Relaxed structures: Mg2Y3In

Films of Mg2Y3In with (110) faces were cut to different thicknesses. Each has the bulk's composition, and bare surfaces. The in-plane lattice was held at the bulk's, and all atoms relaxed.

Mg2Y3In (P4/mmm), relaxed in PBEsol:
{"group": "P4/mmm", "cell": {"a": 3.759, "c": 11.115}, "sites": [["In", "1d", 0.5, 0.5, 0.5], ["Mg", "2h", 0.5, 0.5, 0.1659], ["Y", "1a", 0, 0, 0], ["Y", "2g", 0, 0, 0.3357]]}

Mg2Y3In (P4/mmm), relaxed in r2SCAN+D3(BJ)-ATM:
{"group": "P4/mmm", "cell": {"a": 3.792, "c": 11.191}, "sites": [["In", "1d", 0.5, 0.5, 0.5], ["Mg", "2h", 0.5, 0.5, 0.1654], ["Y", "1a", 0, 0, 0], ["Y", "2g", 0, 0, 0.3354]]}

The (110) surface of Mg2Y3In (P4/mmm), 5.3 Å film, relaxed in r2SCAN:
12
Lattice="11.2464 0 0 0 5.3897 0 0 0 15.6519" pbc="T T F"
In 5.623 0 6.166
Mg 1.986 0 6.497
Mg 9.261 0 6.497
Y 3.978 2.695 6.545
Y 7.268 2.695 6.545
Y 0 2.695 6.711
Y 0 0 8.941
Y 3.978 0 9.107
Y 7.268 0 9.107
Mg 1.986 2.695 9.155
Mg 9.261 2.695 9.155
In 5.623 2.695 9.486

The (110) surface of Mg2Y3In (P4/mmm), 5.3 Å film, relaxed in PBEsol:
12
Lattice="11.1172 0 0 0 5.3148 0 0 0 15.6519" pbc="T T F"
Mg 1.852 0 6.242
In 5.559 0 6.231
Mg 9.265 0 6.242
Y 3.775 2.657 6.816
Y 7.342 2.657 6.816
Y 0 2.657 6.855
Y 0 0 8.797
Y 3.775 0 8.836
Y 7.342 0 8.836
Mg 1.852 2.657 9.41
In 5.559 2.657 9.421
Mg 9.265 2.657 9.41

The (110) surface of Mg2Y3In (P4/mmm), 5.3 Å film, relaxed in r2SCAN+D3(BJ)-ATM:
12
Lattice="11.1909 0 0 0 5.3632 0 0 0 15.6519" pbc="T T F"
In 5.595 0 6.174
Mg 1.974 0 6.489
Mg 9.217 0 6.489
Y 3.949 2.682 6.536
Y 7.242 2.682 6.536
Y 0 2.682 6.708
Y 0 0 8.944
Y 3.949 0 9.116
Y 7.242 0 9.116
Mg 1.974 2.682 9.163
Mg 9.217 2.682 9.163
In 5.595 2.682 9.478

The (110) surface of Mg2Y3In (P4/mmm), 8.0 Å film, relaxed in r2SCAN:
18
Lattice="11.2464 0 0 0 5.3897 0 0 0 18.3038" pbc="T T F"
Mg 1.895 0 6.444
In 5.623 0 6.409
Mg 9.351 0 6.444
Y 3.834 2.695 6.543
Y 7.413 2.695 6.543
Y 0 2.695 6.598
Y 0 0 9.152
Y 3.735 0 9.152
Y 7.512 0 9.152
Mg 1.882 2.695 9.152
In 5.623 2.695 9.152
Mg 9.364 2.695 9.152
Y 0 2.695 11.706
Y 3.834 2.695 11.76
Y 7.413 2.695 11.76
Mg 1.895 0 11.859
In 5.623 0 11.895
Mg 9.351 0 11.859

The (110) surface of Mg2Y3In (P4/mmm), 8.0 Å film, relaxed in PBEsol:
18
Lattice="11.1172 0 0 0 5.3148 0 0 0 18.3038" pbc="T T F"
Mg 1.876 0 6.467
In 5.559 0 6.473
Mg 9.241 0 6.467
Y 0 2.657 6.645
Y 3.79 2.657 6.592
Y 7.327 2.657 6.592
Y 0 0 9.152
Y 3.68 0 9.152
Y 7.437 0 9.152
Mg 1.859 2.657 9.152
In 5.559 2.657 9.152
Mg 9.259 2.657 9.152
Y 0 2.657 11.658
Y 3.79 2.657 11.712
Y 7.327 2.657 11.712
Mg 1.876 0 11.837
In 5.559 0 11.831
Mg 9.241 0 11.837

The (110) surface of Mg2Y3In (P4/mmm), 8.0 Å film, relaxed in r2SCAN+D3(BJ)-ATM:
18
Lattice="11.1909 0 0 0 5.3632 0 0 0 18.3038" pbc="T T F"
In 5.595 0 6.417
Mg 1.884 0 6.45
Mg 9.307 0 6.45
Y 3.811 2.682 6.544
Y 7.38 2.682 6.544
Y 0 2.682 6.598
Y 0 0 9.152
Y 3.714 0 9.152
Y 7.477 0 9.152
Mg 1.871 2.682 9.152
In 5.595 2.682 9.152
Mg 9.32 2.682 9.152
Y 0 2.682 11.705
Y 3.811 2.682 11.76
Y 7.38 2.682 11.76
Mg 1.884 0 11.854
In 5.595 0 11.887
Mg 9.307 0 11.854

The (110) surface of Mg2Y3In (P4/mmm), 10.6 Å film, relaxed in r2SCAN:
24
Lattice="11.2464 0 0 0 5.3897 0 0 0 20.9556" pbc="T T F"
In 5.623 0 6.322
Mg 1.907 0 6.39
Mg 9.339 0 6.39
Y 0 2.695 6.54
Y 3.872 2.695 6.514
Y 7.374 2.695 6.514
Y 0 0 9.107
Y 3.747 0 9.132
Y 7.499 0 9.132
Mg 1.857 2.695 9.176
In 5.623 2.695 9.228
Mg 9.39 2.695 9.176
In 5.623 0 11.728
Mg 1.857 0 11.78
Mg 9.39 0 11.78
Y 0 2.695 11.848
Y 3.747 2.695 11.824
Y 7.499 2.695 11.824
Y 0 0 14.416
Y 3.872 0 14.442
Y 7.374 0 14.442
Mg 1.907 2.695 14.566
In 5.623 2.695 14.633
Mg 9.339 2.695 14.566

The (110) surface of Mg2Y3In (P4/mmm), 10.6 Å film, relaxed in PBEsol:
24
Lattice="11.1172 0 0 0 5.3148 0 0 0 20.9556" pbc="T T F"
Mg 1.896 0 6.414
In 5.559 0 6.384
Mg 9.221 0 6.414
Y 0 2.657 6.638
Y 3.829 2.657 6.603
Y 7.289 2.657 6.603
Y 0 0 9.103
Y 3.701 0 9.135
Y 7.416 0 9.135
Mg 1.838 2.657 9.22
Mg 9.279 2.657 9.22
In 5.559 2.657 9.267
Mg 1.838 0 11.735
In 5.559 0 11.689
Mg 9.279 0 11.735
Y 3.701 2.657 11.821
Y 7.416 2.657 11.821
Y 0 2.657 11.853
Y 0 0 14.317
Y 3.829 0 14.353
Y 7.289 0 14.353
Mg 1.896 2.657 14.541
Mg 9.221 2.657 14.541
In 5.559 2.657 14.571

The (110) surface of Mg2Y3In (P4/mmm), 10.6 Å film, relaxed in r2SCAN+D3(BJ)-ATM:
24
Lattice="11.1909 0 0 0 5.3632 0 0 0 20.9556" pbc="T T F"
In 5.595 0 6.34
Mg 1.896 0 6.403
Mg 9.295 0 6.403
Y 0 2.682 6.547
Y 3.847 2.682 6.521
Y 7.344 2.682 6.521
Y 0 0 9.115
Y 3.725 0 9.137
Y 7.466 0 9.137
Mg 1.847 2.682 9.179
In 5.595 2.682 9.23
Mg 9.344 2.682 9.179
In 5.595 0 11.726
Mg 1.847 0 11.777
Mg 9.344 0 11.777
Y 0 2.682 11.841
Y 3.725 2.682 11.818
Y 7.466 2.682 11.818
Y 0 0 14.409
Y 3.847 0 14.434
Y 7.344 0 14.434
Mg 1.896 2.682 14.553
In 5.595 2.682 14.616
Mg 9.295 2.682 14.553
